Crystal record: Mg3Zn2Se5 (C2/m)

This crystal was modelled from Mg3Zn2O5 (C2/m; itself made from MgO by substitution) by replacing O by Se.

PBEsol: plane-wave DFT (VASP), gave the structure
MACE-MPA-0: machine-learned potential, relaxed for itself

Computing times, on virtual CPUs of a shared server
Method | k-points | One run
PBEsol (VASP) | 7×7×7 | 4.3 min on 2 CPUs
MACE-MPA-0 | n/a | 1.3 s on 1 CPU
One run is the wall time to compute the 10-atom cell from scratch, at fixed geometry with those k-points, plus any analysis of its bands, orbitals and charges, which differs between methods.

A machine-learned potential finds that this structure, once disturbed, distorts and gains at least 20 meV per atom.

Property | Method and value
Band gap (eV) | PBEsol gives 0.38
Formation energy (eV/atom) | PBEsol gives −0.905, MACE-MPA-0 gives −0.908
Volume per atom (Å³) | PBEsol gives 19.50, MACE-MPA-0 gives 20.22
Bulk modulus (GPa) | MACE-MPA-0 gives 65

In PBEsol the gap is indirect; the valence edge is mainly Se p; the conduction edge is mainly Zn s and Mg s.

At 0 K, MACE-MPA-0 finds it unstable, with imaginary vibration in a supercell of 40 atoms (down to 39i cm⁻¹).

The crystal is monoclinic (C2/m). Its primitive cell in JSON:
{"lattice_angstrom": [[0.0, -3.8068, 0.0], [3.1091, 1.9034, 5.4892], [-6.2171, 1.9034, 5.5028]], "species": ["Se", "Se", "Se", "Se", "Se", "Mg", "Mg", "Mg", "Zn", "Zn"], "fractional": [[0.5, 0.5, 0.5], [0.9027, 0.7003, 0.1051], [0.3005, 0.91, 0.6909], [0.6995, 0.09, 0.3091], [0.0973, 0.2997, 0.8949], [0.7012, 0.6041, 0.7983], [0.5, 0.0, 0.0], [0.2988, 0.3959, 0.2017], [0.1002, 0.7973, 0.4031], [0.8998, 0.2027, 0.5969]]}